Orthorhombic ZrSnSe2S2 from first principles

This crystal was built from HfSnO4 (Cmmm; itself made from SnO2 by substitution) by replacing O by S, then replacing Hf by Zr, then making a 2 + 2 superlattice of S and Se (001) planes ({001} on the underlying tetragonal axes).

How was it computed?
Structure relaxed by PBEsol in the program GPAW. Also run on that structure: SCAN (VASP). Relaxed separately: the machine-learned potential PET-OMat-S.

Computing times, on virtual CPUs of a shared server
Method | k-points | One run
PBEsol (GPAW) | 5×5×4 | 4.2 min on 2 CPUs
SCAN (VASP) | 5×5×4 | not given
PET-OMat-S | n/a | under 1 s on 1 CPU
One run is the wall time to compute the 12-atom cell from scratch, at fixed geometry with those k-points, plus any analysis of its bands, orbitals and charges, which differs between methods.

A machine-learned potential finds that this structure, once disturbed, distorts and gains at least 26 meV per atom. The density of states is a broadened average over interpolated bands, and can be 20% or more from the value at the Fermi level itself. The formation energy's elemental references include the S8 molecule.

Where are the atoms?
data_ZrSnSe2S2
_symmetry_space_group_name_H-M 'Cmm2'
_symmetry_Int_Tables_number 35
_cell_length_a 8.711
_cell_length_b 8.837
_cell_length_c 7.674
_cell_angle_alpha 90
_cell_angle_beta 90
_cell_angle_gamma 90
loop_
_atom_site_label
_atom_site_fract_x
_atom_site_fract_y
_atom_site_fract_z
Se1 0.1983 0 0.7512
S1 0.1984 0 0.246
S2 0 0.3063 0.0024
Se2 0 0.3065 0.4996
Sn1 0 0 0.0084
Sn2 0 0 0.4881
Zr1 0 0.5 0.7678
Zr2 0 0.5 0.2374

What is known of its stability?
At 0 K, PET-OMat-S finds it unstable, with imaginary vibration at the zone centre (down to 42i cm⁻¹).

What does the calculation predict?
Formation energy (eV/atom): PBEsol gives −0.776, PET-OMat-S gives −0.747
Volume per atom (Å³): PBEsol gives 24.62, PET-OMat-S gives 25.71
Density of states within 0.4 eV of E_F (states/eV per atom): PBEsol gives 0.22, SCAN gives 0.14

It has no band gap in PBEsol, and the states at the Fermi level are mainly Se p and S p.